Relaxed structures: HgZn4Te5

Hydrostatic pressure was applied to HgZn4Te5. The atoms and the lattice relaxed at each pressure.

HgZn4Te5 (R3m), relaxed in HSE06 (our DFT code):
{"group": "R3m", "cell": {"a": 4.402, "c": 54.044}, "sites": [["Hg", "3a", 0, 0, 0.901], ["Te", "3a", 0, 0, 0.1485], ["Te", "3a", 0, 0, 0.3514], ["Te", "3a", 0, 0, 0.5467], ["Te", "3a", 0, 0, 0.7499], ["Te", "3a", 0, 0, 0.953], ["Zn", "3a", 0, 0, 0.0992], ["Zn", "3a", 0, 0, 0.3021], ["Zn", "3a", 0, 0, 0.4976], ["Zn", "3a", 0, 0, 0.7007]]}

HgZn4Te5 (R3m), relaxed in LDA (SIESTA):
{"group": "R3m", "cell": {"a": 4.352, "c": 53.459}, "sites": [["Hg", "3a", 0, 0, 0.9012], ["Te", "3a", 0, 0, 0.1483], ["Te", "3a", 0, 0, 0.3517], ["Te", "3a", 0, 0, 0.5463], ["Te", "3a", 0, 0, 0.75], ["Te", "3a", 0, 0, 0.9532], ["Zn", "3a", 0, 0, 0.099], ["Zn", "3a", 0, 0, 0.3024], ["Zn", "3a", 0, 0, 0.4971], ["Zn", "3a", 0, 0, 0.7007]]}

HgZn4Te5 (R3m), at 0.5 GPa, relaxed in HSE06 (our DFT code):
{"group": "R3m", "cell": {"a": 4.386, "c": 53.862}, "sites": [["Hg", "3a", 0, 0, 0.0989], ["Te", "3a", 0, 0, 0.047], ["Te", "3a", 0, 0, 0.2501], ["Te", "3a", 0, 0, 0.4533], ["Te", "3a", 0, 0, 0.6486], ["Te", "3a", 0, 0, 0.8516], ["Zn", "3a", 0, 0, 0.2993], ["Zn", "3a", 0, 0, 0.5025], ["Zn", "3a", 0, 0, 0.6979], ["Zn", "3a", 0, 0, 0.9008]]}

HgZn4Te5 (R3m), at 0.5 GPa, relaxed in PBEsol (our DFT code):
{"group": "R3m", "cell": {"a": 4.333, "c": 53.258}, "sites": [["Hg", "3a", 0, 0, 0.9013], ["Te", "3a", 0, 0, 0.1482], ["Te", "3a", 0, 0, 0.3516], ["Te", "3a", 0, 0, 0.5463], ["Te", "3a", 0, 0, 0.7499], ["Te", "3a", 0, 0, 0.9533], ["Zn", "3a", 0, 0, 0.0991], ["Zn", "3a", 0, 0, 0.3023], ["Zn", "3a", 0, 0, 0.4973], ["Zn", "3a", 0, 0, 0.7007]]}

HgZn4Te5 (R3m), at 0.5 GPa, relaxed in r2SCAN (our DFT code):
{"group": "R3m", "cell": {"a": 4.366, "c": 53.728}, "sites": [["Hg", "3a", 0, 0, 0.9014], ["Te", "3a", 0, 0, 0.1482], ["Te", "3a", 0, 0, 0.3516], ["Te", "3a", 0, 0, 0.5462], ["Te", "3a", 0, 0, 0.7499], ["Te", "3a", 0, 0, 0.9534], ["Zn", "3a", 0, 0, 0.0991], ["Zn", "3a", 0, 0, 0.3024], ["Zn", "3a", 0, 0, 0.4973], ["Zn", "3a", 0, 0, 0.7008]]}

HgZn4Te5 (R3m), at 0.5 GPa, relaxed in LDA (SIESTA):
{"group": "R3m", "cell": {"a": 4.337, "c": 53.296}, "sites": [["Hg", "3a", 0, 0, 0.9013], ["Te", "3a", 0, 0, 0.1482], ["Te", "3a", 0, 0, 0.3517], ["Te", "3a", 0, 0, 0.5463], ["Te", "3a", 0, 0, 0.7499], ["Te", "3a", 0, 0, 0.9533], ["Zn", "3a", 0, 0, 0.099], ["Zn", "3a", 0, 0, 0.3025], ["Zn", "3a", 0, 0, 0.497], ["Zn", "3a", 0, 0, 0.7007]]}

HgZn4Te5 (R3m), at 1 GPa, relaxed in HSE06 (our DFT code):
{"group": "R3m", "cell": {"a": 4.371, "c": 53.689}, "sites": [["Hg", "3a", 0, 0, 0.9012], ["Te", "3a", 0, 0, 0.1484], ["Te", "3a", 0, 0, 0.3514], ["Te", "3a", 0, 0, 0.5466], ["Te", "3a", 0, 0, 0.7499], ["Te", "3a", 0, 0, 0.9531], ["Zn", "3a", 0, 0, 0.0991], ["Zn", "3a", 0, 0, 0.3021], ["Zn", "3a", 0, 0, 0.4975], ["Zn", "3a", 0, 0, 0.7007]]}

HgZn4Te5 (R3m), at 1 GPa, relaxed in PBEsol (our DFT code):
{"group": "R3m", "cell": {"a": 4.318, "c": 53.098}, "sites": [["Hg", "3a", 0, 0, 0.9014], ["Te", "3a", 0, 0, 0.1482], ["Te", "3a", 0, 0, 0.3516], ["Te", "3a", 0, 0, 0.5462], ["Te", "3a", 0, 0, 0.7499], ["Te", "3a", 0, 0, 0.9534], ["Zn", "3a", 0, 0, 0.099], ["Zn", "3a", 0, 0, 0.3023], ["Zn", "3a", 0, 0, 0.4972], ["Zn", "3a", 0, 0, 0.7007]]}

HgZn4Te5 (R3m), at 1 GPa, relaxed in r2SCAN (our DFT code):
{"group": "R3m", "cell": {"a": 4.351, "c": 53.563}, "sites": [["Hg", "3a", 0, 0, 0.9014], ["Te", "3a", 0, 0, 0.1482], ["Te", "3a", 0, 0, 0.3516], ["Te", "3a", 0, 0, 0.5461], ["Te", "3a", 0, 0, 0.7499], ["Te", "3a", 0, 0, 0.9534], ["Zn", "3a", 0, 0, 0.0991], ["Zn", "3a", 0, 0, 0.3024], ["Zn", "3a", 0, 0, 0.4972], ["Zn", "3a", 0, 0, 0.7008]]}

HgZn4Te5 (R3m), at 1 GPa, relaxed in LDA (SIESTA):
{"group": "R3m", "cell": {"a": 4.323, "c": 53.139}, "sites": [["Hg", "3a", 0, 0, 0.9013], ["Te", "3a", 0, 0, 0.1482], ["Te", "3a", 0, 0, 0.3517], ["Te", "3a", 0, 0, 0.5462], ["Te", "3a", 0, 0, 0.7499], ["Te", "3a", 0, 0, 0.9534], ["Zn", "3a", 0, 0, 0.099], ["Zn", "3a", 0, 0, 0.3025], ["Zn", "3a", 0, 0, 0.497], ["Zn", "3a", 0, 0, 0.7007]]}

HgZn4Te5 (R3m), at 1.5 GPa, relaxed in HSE06 (our DFT code):
{"group": "R3m", "cell": {"a": 4.356, "c": 53.525}, "sites": [["Hg", "3a", 0, 0, 0.9012], ["Te", "3a", 0, 0, 0.1484], ["Te", "3a", 0, 0, 0.3514], ["Te", "3a", 0, 0, 0.5466], ["Te", "3a", 0, 0, 0.7499], ["Te", "3a", 0, 0, 0.9531], ["Zn", "3a", 0, 0, 0.0991], ["Zn", "3a", 0, 0, 0.3021], ["Zn", "3a", 0, 0, 0.4975], ["Zn", "3a", 0, 0, 0.7007]]}

HgZn4Te5 (R3m), at 1.5 GPa, relaxed in PBEsol (our DFT code):
{"group": "R3m", "cell": {"a": 4.305, "c": 52.948}, "sites": [["Hg", "3a", 0, 0, 0.0985], ["Te", "3a", 0, 0, 0.0466], ["Te", "3a", 0, 0, 0.2501], ["Te", "3a", 0, 0, 0.4538], ["Te", "3a", 0, 0, 0.6484], ["Te", "3a", 0, 0, 0.8518], ["Zn", "3a", 0, 0, 0.2993], ["Zn", "3a", 0, 0, 0.5028], ["Zn", "3a", 0, 0, 0.6977], ["Zn", "3a", 0, 0, 0.901]]}

HgZn4Te5 (R3m), at 1.5 GPa, relaxed in r2SCAN (our DFT code):
{"group": "R3m", "cell": {"a": 4.337, "c": 53.411}, "sites": [["Hg", "3a", 0, 0, 0.9015], ["Te", "3a", 0, 0, 0.1481], ["Te", "3a", 0, 0, 0.3516], ["Te", "3a", 0, 0, 0.5461], ["Te", "3a", 0, 0, 0.7499], ["Te", "3a", 0, 0, 0.9534], ["Zn", "3a", 0, 0, 0.099], ["Zn", "3a", 0, 0, 0.3024], ["Zn", "3a", 0, 0, 0.4972], ["Zn", "3a", 0, 0, 0.7008]]}

HgZn4Te5 (R3m), at 1.5 GPa, relaxed in LDA (SIESTA):
{"group": "R3m", "cell": {"a": 4.309, "c": 52.988}, "sites": [["Hg", "3a", 0, 0, 0.0986], ["Te", "3a", 0, 0, 0.0466], ["Te", "3a", 0, 0, 0.2501], ["Te", "3a", 0, 0, 0.4539], ["Te", "3a", 0, 0, 0.6483], ["Te", "3a", 0, 0, 0.8518], ["Zn", "3a", 0, 0, 0.2992], ["Zn", "3a", 0, 0, 0.5031], ["Zn", "3a", 0, 0, 0.6974], ["Zn", "3a", 0, 0, 0.901]]}

HgZn4Te5 (R3m), at 2 GPa, relaxed in HSE06 (our DFT code):
{"group": "R3m", "cell": {"a": 4.342, "c": 53.368}, "sites": [["Hg", "3a", 0, 0, 0.0987], ["Te", "3a", 0, 0, 0.0469], ["Te", "3a", 0, 0, 0.2501], ["Te", "3a", 0, 0, 0.4535], ["Te", "3a", 0, 0, 0.6485], ["Te", "3a", 0, 0, 0.8516], ["Zn", "3a", 0, 0, 0.2993], ["Zn", "3a", 0, 0, 0.5026], ["Zn", "3a", 0, 0, 0.6979], ["Zn", "3a", 0, 0, 0.9009]]}

HgZn4Te5 (R3m), at 2 GPa, relaxed in PBEsol (our DFT code):
{"group": "R3m", "cell": {"a": 4.291, "c": 52.803}, "sites": [["Hg", "3a", 0, 0, 0.9015], ["Te", "3a", 0, 0, 0.1482], ["Te", "3a", 0, 0, 0.3516], ["Te", "3a", 0, 0, 0.5461], ["Te", "3a", 0, 0, 0.7499], ["Te", "3a", 0, 0, 0.9534], ["Zn", "3a", 0, 0, 0.099], ["Zn", "3a", 0, 0, 0.3024], ["Zn", "3a", 0, 0, 0.4971], ["Zn", "3a", 0, 0, 0.7007]]}

HgZn4Te5 (R3m), at 2 GPa, relaxed in r2SCAN (our DFT code):
{"group": "R3m", "cell": {"a": 4.324, "c": 53.263}, "sites": [["Hg", "3a", 0, 0, 0.9015], ["Te", "3a", 0, 0, 0.1481], ["Te", "3a", 0, 0, 0.3516], ["Te", "3a", 0, 0, 0.5461], ["Te", "3a", 0, 0, 0.7499], ["Te", "3a", 0, 0, 0.9535], ["Zn", "3a", 0, 0, 0.099], ["Zn", "3a", 0, 0, 0.3024], ["Zn", "3a", 0, 0, 0.4972], ["Zn", "3a", 0, 0, 0.7008]]}

HgZn4Te5 (R3m), at 2 GPa, relaxed in LDA (SIESTA):
{"group": "R3m", "cell": {"a": 4.296, "c": 52.844}, "sites": [["Hg", "3a", 0, 0, 0.9015], ["Te", "3a", 0, 0, 0.1481], ["Te", "3a", 0, 0, 0.3518], ["Te", "3a", 0, 0, 0.5461], ["Te", "3a", 0, 0, 0.7499], ["Te", "3a", 0, 0, 0.9535], ["Zn", "3a", 0, 0, 0.0989], ["Zn", "3a", 0, 0, 0.3026], ["Zn", "3a", 0, 0, 0.4969], ["Zn", "3a", 0, 0, 0.7008]]}
